Relaxed structures: Fe2CoPt3

Films of Fe2CoPt3 were cut with (001) or (110) faces. Each has the bulk's composition, and bare surfaces. Indices refer to the conventional cell of the ordered crystal (P2/m). On the tetragonal axes of the simpler crystal in which Fe and Co aren't told apart, (001) is of the type {101} and (110) is of the type {312}. The in-plane lattice was held at the bulk's, and all atoms relaxed.

The (001) surface of Fe2CoPt3 (P2/m), 13.0 Å film, spin-polarized, relaxed in r2SCAN:
12
Lattice="4.6171 0 0 0 2.7109 0 0 0 23.8456" pbc="T T F"
Fe 1.616 0 6.464
Pt 3.985 1.355 6.483
Co 4.56 0 8.641
Pt 2.246 1.355 8.611
Fe 3.042 0 10.777
Pt 0.719 1.355 10.841
Pt 3.634 1.355 13.004
Fe 1.312 0 13.068
Co 4.41 0 15.205
Pt 2.107 1.355 15.235
Fe 2.738 0 17.382
Pt 0.369 1.355 17.362

The (001) surface of Fe2CoPt3 (P2/m), 13.0 Å film, spin-polarized, relaxed in PBEsol:
12
Lattice="4.5741 0 0 0 2.6766 0 0 0 23.8456" pbc="T T F"
Fe 1.496 0 6.55
Pt 3.847 1.338 6.53
Co 4.509 0 8.634
Pt 2.218 1.338 8.685
Pt 0.644 1.338 10.822
Fe 2.945 0 10.857
Fe 1.368 0 12.989
Pt 3.669 1.338 13.023
Co 4.378 0 15.212
Pt 2.094 1.338 15.161
Fe 2.817 0 17.296
Pt 0.466 1.338 17.316

The (110) surface of Fe2CoPt3 (P2/m), 9.2 Å film, spin-polarized, relaxed in r2SCAN:
24
Lattice="6.5952 -0.0439 0 -0.1285 5.3526 0 0 0 21.4608" pbc="T T F"
Fe 0.963 2.578 6.637
Pt 0.907 5.265 6.57
Pt 3.137 3.915 7.211
Co 3.153 1.32 7.337
Fe 5.392 -0.004 7.77
Pt 5.346 2.614 7.924
Fe 1.047 3.873 8.738
Pt 0.936 1.233 8.889
Pt 3.34 0.04 9.54
Co 3.208 2.722 9.579
Fe 5.376 1.518 10.31
Pt 5.516 4.152 10.253
Pt 1.034 2.631 11.208
Fe 1.174 5.265 11.151
Pt 3.338 1.391 11.92
Co 3.342 4.061 11.882
Pt 5.742 0.197 12.572
Fe 5.503 2.91 12.723
Pt 1.204 4.169 13.536
Fe 1.286 1.434 13.69
Co 3.525 0.111 14.124
Pt 3.413 2.868 14.249
Fe 5.587 4.205 14.823
Pt 5.642 1.518 14.891

The (110) surface of Fe2CoPt3 (P2/m), 9.2 Å film, spin-polarized, relaxed in PBEsol:
24
Lattice="6.5148 -0.0006 0 -0.0922 5.2989 0 0 0 21.4608" pbc="T T F"
Pt 1.127 0.016 6.622
Fe 1.126 2.651 6.675
Pt 3.213 3.97 7.29
Co 3.225 1.396 7.407
Fe 5.434 0.083 7.917
Pt 5.401 2.661 7.93
Fe 1.077 3.98 8.817
Pt 1.057 1.359 8.888
Co 3.263 2.693 9.548
Pt 3.309 0.05 9.6
Fe 5.414 1.449 10.293
Pt 5.421 4.055 10.289
Fe 1.192 0.01 11.168
Pt 1.093 2.704 11.172
Pt 3.298 1.41 11.861
Co 3.251 4.066 11.913
Pt 5.55 0.101 12.573
Fe 5.438 2.779 12.644
Fe 1.172 1.376 13.544
Pt 1.113 4.097 13.531
Co 3.381 0.064 14.054
Pt 3.301 2.789 14.171
Pt 5.479 1.443 14.838
Fe 5.388 4.108 14.785
